Tetragonal SmNiB4 from first principles

The starting structure is Materials Project mp-979948.

Method
VASP relaxed the atoms and the lattice in PBE, with PBE PAW potentials (B, Ni_pv, Sm_3), a 520 eV cutoff, Gaussian smearing of 0.1 eV and 5×5×5 k-points along the computed cell's own vectors. The spins are collinear and spin–orbit coupling is left out, so no moment has an orbital part. An atom's moment is the part within a sphere round it, so the atoms' moments needn't add up to the cell's.

Computing times, on virtual CPUs of a shared server
Method | k-points | Work | Runs | Total CPU time
PBE (VASP) | 5×5×5 | 1 cell of 24 atoms, relaxed | 4 | 77 min
A total includes any relaxation, mostly from another method's geometry, and further runs for band edges, spin states, other properties or references, whose cells and meshes can differ.

The 4f electrons of Sm are frozen in the core, as in Sm³⁺, so no computed moment includes theirs. By Hund's rules the free ion has 0.71 μB, from spin and orbit together, and a crystal's field can lower that. The PBE formation energy is against the pure elements, each relaxed by the same method, and has no fitted corrections. In a test on known compounds, such values lay typically 0.05 eV per atom from measured enthalpies, and over 0.18 in one case of ten. It doesn't show whether the crystal is stable against other compounds.

Results
Net spin moment of the 24-atom cell, without the 4f electrons of Sm: PBE gives 0.00 μB
Formation energy: PBE gives −0.558 eV/atom
Volume: PBE gives 10.37 Å³ per atom

In PBE the state given has no atom with a moment of 0.1 μB or more, and no gap or one of under 0.1 eV. Its spins started with sizes of 1.5 μB on Ni. The crystal was first relaxed from a start with parallel spins, and two other patterns of signs were then tried at that geometry. Both ended with much the same moments as the first. An order that wasn't tried may lie lower. The relaxation kept the symmetry of the atoms and their starting spins. Any distortions of under 0.02 Å were then averaged out.

Structure
The crystal is tetragonal, I4/mmm (No. 139), with a = 7.615 Å, c = 8.586 Å. These and the sites are of the conventional cell, and the computed one has 24 atoms.

Element | Site | Position | Spin moment in PBE, without the 4f electrons of Sm (μB)
B | 16m | 0.2656, 0.2656, 0.1521 | 0.00
B | 16l | 0.1120, 0.2759, 0 | 0.00
Ni | 8j | 0, 0.2282, 1/2 | 0.00
Sm | 4d | 0, 1/2, 1/4 | 0.00
Sm | 4e | 0, 0, 0.2047 | 0.00